Relaxed structures: Ga7AlSe7S

In Ga7AlSe7S, one Ga atom in 21 (site 4 of 7) was replaced by Si, Ge or Hg. All runs used one cell of 48 atoms, in which the atoms and the lattice relaxed.

Ga7AlSe7S (P3m1), relaxed in r2SCAN+rVV10:
{"group": "P3m1", "cell": {"a": 3.732, "c": 32.106}, "sites": [["Al", "1a", 0, 0, 0.7864], ["Ga", "1a", 0, 0, 0.7087], ["Ga", "1b", "1/3", "2/3", 0.0383], ["Ga", "1b", "1/3", "2/3", 0.4655], ["Ga", "1b", "1/3", "2/3", 0.5412], ["Ga", "1b", "1/3", "2/3", 0.9626], ["Ga", "1c", "2/3", "1/3", 0.2137], ["Ga", "1c", "2/3", "1/3", 0.2894], ["S", "1b", "1/3", "2/3", 0.6771], ["Se", "1a", 0, 0, 0.0746], ["Se", "1a", 0, 0, 0.9261], ["Se", "1b", "1/3", "2/3", 0.1773], ["Se", "1b", "1/3", "2/3", 0.3257], ["Se", "1b", "1/3", "2/3", 0.8219], ["Se", "1c", "2/3", "1/3", 0.429], ["Se", "1c", "2/3", "1/3", 0.5775]]}

Ga7AlSe7S (P3m1), relaxed in HSE06+D3(BJ):
{"group": "P3m1", "cell": {"a": 3.703, "c": 31.334}, "sites": [["Al", "1a", 0, 0, 0.2126], ["Ga", "1a", 0, 0, 0.2919], ["Ga", "1b", "1/3", "2/3", 0.7099], ["Ga", "1b", "1/3", "2/3", 0.7873], ["Ga", "1c", "2/3", "1/3", 0.0382], ["Ga", "1c", "2/3", "1/3", 0.4581], ["Ga", "1c", "2/3", "1/3", 0.5356], ["Ga", "1c", "2/3", "1/3", 0.9607], ["S", "1c", "2/3", "1/3", 0.3241], ["Se", "1a", 0, 0, 0.0756], ["Se", "1a", 0, 0, 0.9235], ["Se", "1b", "1/3", "2/3", 0.4209], ["Se", "1b", "1/3", "2/3", 0.573], ["Se", "1c", "2/3", "1/3", 0.1762], ["Se", "1c", "2/3", "1/3", 0.6726], ["Se", "1c", "2/3", "1/3", 0.8247]]}

Si substituting for Ga (site 4 of 7) in Ga7AlSe7S (P3m1), 1 in 21, relaxed in r2SCAN+D3(BJ):
{"group": "P31m", "cell": {"a": 6.458, "c": 31.986}, "sites": [["Al", "3c", 0, 0.3335, 0.2127], ["Ga", "1a", 0, 0, 0.0361], ["Ga", "1a", 0, 0, 0.4586], ["Ga", "1a", 0, 0, 0.5346], ["Ga", "2b", "1/3", "2/3", 0.0382], ["Ga", "2b", "1/3", "2/3", 0.4587], ["Ga", "2b", "1/3", "2/3", 0.5346], ["Ga", "2b", "1/3", "2/3", 0.9628], ["Ga", "3c", 0, 0.3335, 0.2905], ["Ga", "3c", 0, 0.6659, 0.7873], ["Ga", "3c", 0, 0.6659, 0.7113], ["S", "1a", 0, 0, 0.3221], ["S", "2b", "1/3", "2/3", 0.3221], ["Se", "1a", 0, 0, 0.1771], ["Se", "1a", 0, 0, 0.6752], ["Se", "1a", 0, 0, 0.8236], ["Se", "2b", "1/3", "2/3", 0.177], ["Se", "2b", "1/3", "2/3", 0.6748], ["Se", "2b", "1/3", "2/3", 0.8242], ["Se", "3c", 0, 0.3203, 0.9253], ["Se", "3c", 0, 0.3293, 0.0736], ["Se", "3c", 0, 0.6666, 0.4223], ["Se", "3c", 0, 0.6667, 0.5712], ["Si", "1a", 0, 0, 0.9602]]}

Si substituting for Ga (site 4 of 7) in Ga7AlSe7S (P3m1), 1 in 21, relaxed in rVV10:
{"group": "P31m", "cell": {"a": 6.615, "c": 31.902}, "sites": [["Al", "3c", 0, 0.3336, 0.2126], ["Ga", "1a", 0, 0, 0.0371], ["Ga", "1a", 0, 0, 0.4573], ["Ga", "1a", 0, 0, 0.535], ["Ga", "2b", "1/3", "2/3", 0.0396], ["Ga", "2b", "1/3", "2/3", 0.4574], ["Ga", "2b", "1/3", "2/3", 0.535], ["Ga", "2b", "1/3", "2/3", 0.9619], ["Ga", "3c", 0, 0.3336, 0.2916], ["Ga", "3c", 0, 0.6656, 0.7102], ["Ga", "3c", 0, 0.6657, 0.7879], ["S", "1a", 0, 0, 0.3236], ["S", "2b", "1/3", "2/3", 0.3237], ["Se", "1a", 0, 0, 0.1768], ["Se", "1a", 0, 0, 0.6734], ["Se", "1a", 0, 0, 0.825], ["Se", "2b", "1/3", "2/3", 0.1765], ["Se", "2b", "1/3", "2/3", 0.6729], ["Se", "2b", "1/3", "2/3", 0.8259], ["Se", "3c", 0, 0.3172, 0.9236], ["Se", "3c", 0, 0.3286, 0.0755], ["Se", "3c", 0, 0.6667, 0.4202], ["Se", "3c", 0, 0.6667, 0.5725], ["Si", "1a", 0, 0, 0.959]]}

Si substituting for Ga (site 4 of 7) in Ga7AlSe7S (P3m1), 1 in 21, relaxed in r2SCAN+rVV10:
{"group": "P31m", "cell": {"a": 6.46, "c": 31.984}, "sites": [["Al", "3c", 0, 0.3335, 0.2127], ["Ga", "1a", 0, 0, 0.0361], ["Ga", "1a", 0, 0, 0.4587], ["Ga", "1a", 0, 0, 0.5347], ["Ga", "2b", "1/3", "2/3", 0.0382], ["Ga", "2b", "1/3", "2/3", 0.4587], ["Ga", "2b", "1/3", "2/3", 0.5347], ["Ga", "2b", "1/3", "2/3", 0.9627], ["Ga", "3c", 0, 0.3336, 0.2906], ["Ga", "3c", 0, 0.6658, 0.7873], ["Ga", "3c", 0, 0.6659, 0.7113], ["S", "1a", 0, 0, 0.3223], ["S", "2b", "1/3", "2/3", 0.3224], ["Se", "1a", 0, 0, 0.177], ["Se", "1a", 0, 0, 0.6751], ["Se", "1a", 0, 0, 0.8237], ["Se", "2b", "1/3", "2/3", 0.1768], ["Se", "2b", "1/3", "2/3", 0.6747], ["Se", "2b", "1/3", "2/3", 0.8244], ["Se", "3c", 0, 0.3206, 0.925], ["Se", "3c", 0, 0.3294, 0.0736], ["Se", "3c", 0, 0.6667, 0.4223], ["Se", "3c", 0, 0.6667, 0.5714], ["Si", "1a", 0, 0, 0.96]]}

Ge substituting for Ga (site 4 of 7) in Ga7AlSe7S (P3m1), 1 in 21, spin-polarized, relaxed in r2SCAN+D3(BJ):
{"group": "P31m", "cell": {"a": 6.477, "c": 32.074}, "sites": [["Al", "3c", 0, 0.3334, 0.2137], ["Ga", "1a", 0, 0, 0.0381], ["Ga", "1a", 0, 0, 0.4589], ["Ga", "1a", 0, 0, 0.5346], ["Ga", "2b", "1/3", "2/3", 0.0382], ["Ga", "2b", "1/3", "2/3", 0.4589], ["Ga", "2b", "1/3", "2/3", 0.5346], ["Ga", "2b", "1/3", "2/3", 0.9625], ["Ga", "3c", 0, 0.3334, 0.2914], ["Ga", "3c", 0, 0.667, 0.7863], ["Ga", "3c", 0, 0.6671, 0.7106], ["Ge", "1a", 0, 0, 0.9575], ["S", "1a", 0, 0, 0.3227], ["S", "2b", "1/3", "2/3", 0.3228], ["Se", "1a", 0, 0, 0.1785], ["Se", "1a", 0, 0, 0.6743], ["Se", "1a", 0, 0, 0.8228], ["Se", "2b", "1/3", "2/3", 0.1784], ["Se", "2b", "1/3", "2/3", 0.6745], ["Se", "2b", "1/3", "2/3", 0.8226], ["Se", "3c", 0, 0.3356, 0.0746], ["Se", "3c", 0, 0.3508, 0.9239], ["Se", "3c", 0, 0.6666, 0.5709], ["Se", "3c", 0, 0.6667, 0.4228]]}

Ge substituting for Ga (site 4 of 7) in Ga7AlSe7S (P3m1), 1 in 21, spin-polarized, relaxed in rVV10:
{"group": "P31m", "cell": {"a": 6.626, "c": 32.001}, "sites": [["Al", "3c", 0, 0.3334, 0.2136], ["Ga", "1a", 0, 0, 0.0403], ["Ga", "1a", 0, 0, 0.4575], ["Ga", "1a", 0, 0, 0.5349], ["Ga", "2b", "1/3", "2/3", 0.0391], ["Ga", "2b", "1/3", "2/3", 0.4575], ["Ga", "2b", "1/3", "2/3", 0.5349], ["Ga", "2b", "1/3", "2/3", 0.9615], ["Ga", "3c", 0, 0.3334, 0.2924], ["Ga", "3c", 0, 0.6669, 0.787], ["Ga", "3c", 0, 0.667, 0.7095], ["Ge", "1a", 0, 0, 0.9575], ["S", "1a", 0, 0, 0.3243], ["S", "2b", "1/3", "2/3", 0.3243], ["Se", "1a", 0, 0, 0.1779], ["Se", "1a", 0, 0, 0.6724], ["Se", "1a", 0, 0, 0.8244], ["Se", "2b", "1/3", "2/3", 0.1778], ["Se", "2b", "1/3", "2/3", 0.6726], ["Se", "2b", "1/3", "2/3", 0.8242], ["Se", "3c", 0, 0.339, 0.0768], ["Se", "3c", 0, 0.3478, 0.9219], ["Se", "3c", 0, 0.6666, 0.5722], ["Se", "3c", 0, 0.6667, 0.4206]]}

Ge substituting for Ga (site 4 of 7) in Ga7AlSe7S (P3m1), 1 in 21, spin-polarized, relaxed in r2SCAN+rVV10:
{"group": "P31m", "cell": {"a": 6.478, "c": 32.064}, "sites": [["Al", "3c", 0, 0.3334, 0.2137], ["Ga", "1a", 0, 0, 0.0381], ["Ga", "1a", 0, 0, 0.4588], ["Ga", "1a", 0, 0, 0.5347], ["Ga", "2b", "1/3", "2/3", 0.0382], ["Ga", "2b", "1/3", "2/3", 0.4588], ["Ga", "2b", "1/3", "2/3", 0.5346], ["Ga", "2b", "1/3", "2/3", 0.9624], ["Ga", "3c", 0, 0.3334, 0.2915], ["Ga", "3c", 0, 0.667, 0.7864], ["Ga", "3c", 0, 0.6671, 0.7106], ["Ge", "1a", 0, 0, 0.9574], ["S", "1a", 0, 0, 0.323], ["S", "2b", "1/3", "2/3", 0.323], ["Se", "1a", 0, 0, 0.1783], ["Se", "1a", 0, 0, 0.6742], ["Se", "1a", 0, 0, 0.823], ["Se", "2b", "1/3", "2/3", 0.1782], ["Se", "2b", "1/3", "2/3", 0.6744], ["Se", "2b", "1/3", "2/3", 0.8227], ["Se", "3c", 0, 0.3356, 0.0747], ["Se", "3c", 0, 0.3506, 0.9237], ["Se", "3c", 0, 0.6666, 0.571], ["Se", "3c", 0, 0.6667, 0.4226]]}

Hg substituting for Ga (site 4 of 7) in Ga7AlSe7S (P3m1), 1 in 21, relaxed in r2SCAN+D3(BJ):
{"group": "P31m", "cell": {"a": 6.504, "c": 31.657}, "sites": [["Al", "3c", 0, 0.3334, 0.212], ["Ga", "1a", 0, 0, 0.0428], ["Ga", "1a", 0, 0, 0.4587], ["Ga", "1a", 0, 0, 0.5355], ["Ga", "2b", "1/3", "2/3", 0.0348], ["Ga", "2b", "1/3", "2/3", 0.4587], ["Ga", "2b", "1/3", "2/3", 0.5355], ["Ga", "2b", "1/3", "2/3", 0.9572], ["Ga", "3c", 0, 0.3333, 0.2906], ["Ga", "3c", 0, 0.6665, 0.7121], ["Ga", "3c", 0, 0.667, 0.7889], ["Hg", "1a", 0, 0, 0.9648], ["S", "1a", 0, 0, 0.3223], ["S", "2b", "1/3", "2/3", 0.3223], ["Se", "1a", 0, 0, 0.1767], ["Se", "1a", 0, 0, 0.6758], ["Se", "1a", 0, 0, 0.8251], ["Se", "2b", "1/3", "2/3", 0.1767], ["Se", "2b", "1/3", "2/3", 0.6757], ["Se", "2b", "1/3", "2/3", 0.825], ["Se", "3c", 0, 0.3429, 0.074], ["Se", "3c", 0, 0.3511, 0.9219], ["Se", "3c", 0, 0.6667, 0.4224], ["Se", "3c", 0, 0.6667, 0.572]]}

Hg substituting for Ga (site 4 of 7) in Ga7AlSe7S (P3m1), 1 in 21, relaxed in rVV10:
{"group": "P31m", "cell": {"a": 6.652, "c": 31.648}, "sites": [["Al", "3c", 0, 0.3336, 0.2121], ["Ga", "1a", 0, 0, 0.0442], ["Ga", "1a", 0, 0, 0.4574], ["Ga", "1a", 0, 0, 0.5357], ["Ga", "2b", "1/3", "2/3", 0.0359], ["Ga", "2b", "1/3", "2/3", 0.4574], ["Ga", "2b", "1/3", "2/3", 0.5357], ["Ga", "2b", "1/3", "2/3", 0.9566], ["Ga", "3c", 0, 0.3334, 0.2918], ["Ga", "3c", 0, 0.6666, 0.7108], ["Ga", "3c", 0, 0.6672, 0.7892], ["Hg", "1a", 0, 0, 0.9644], ["S", "1a", 0, 0, 0.324], ["S", "2b", "1/3", "2/3", 0.324], ["Se", "1a", 0, 0, 0.1766], ["Se", "1a", 0, 0, 0.6735], ["Se", "1a", 0, 0, 0.8263], ["Se", "2b", "1/3", "2/3", 0.1765], ["Se", "2b", "1/3", "2/3", 0.6735], ["Se", "2b", "1/3", "2/3", 0.8261], ["Se", "3c", 0, 0.3434, 0.0762], ["Se", "3c", 0, 0.3516, 0.9205], ["Se", "3c", 0, 0.6667, 0.4203], ["Se", "3c", 0, 0.6667, 0.5731]]}

Hg substituting for Ga (site 4 of 7) in Ga7AlSe7S (P3m1), 1 in 21, relaxed in r2SCAN+rVV10:
{"group": "P31m", "cell": {"a": 6.505, "c": 31.66}, "sites": [["Al", "3c", 0, 0.3334, 0.2119], ["Ga", "1a", 0, 0, 0.0425], ["Ga", "1a", 0, 0, 0.4588], ["Ga", "1a", 0, 0, 0.5356], ["Ga", "2b", "1/3", "2/3", 0.0346], ["Ga", "2b", "1/3", "2/3", 0.4588], ["Ga", "2b", "1/3", "2/3", 0.5356], ["Ga", "2b", "1/3", "2/3", 0.957], ["Ga", "3c", 0, 0.3333, 0.2907], ["Ga", "3c", 0, 0.6665, 0.7122], ["Ga", "3c", 0, 0.667, 0.7891], ["Hg", "1a", 0, 0, 0.9646], ["S", "1a", 0, 0, 0.3225], ["S", "2b", "1/3", "2/3", 0.3225], ["Se", "1a", 0, 0, 0.1764], ["Se", "1a", 0, 0, 0.6758], ["Se", "1a", 0, 0, 0.8254], ["Se", "2b", "1/3", "2/3", 0.1764], ["Se", "2b", "1/3", "2/3", 0.6757], ["Se", "2b", "1/3", "2/3", 0.8252], ["Se", "3c", 0, 0.3428, 0.0739], ["Se", "3c", 0, 0.351, 0.9216], ["Se", "3c", 0, 0.6667, 0.4224], ["Se", "3c", 0, 0.6667, 0.5722]]}
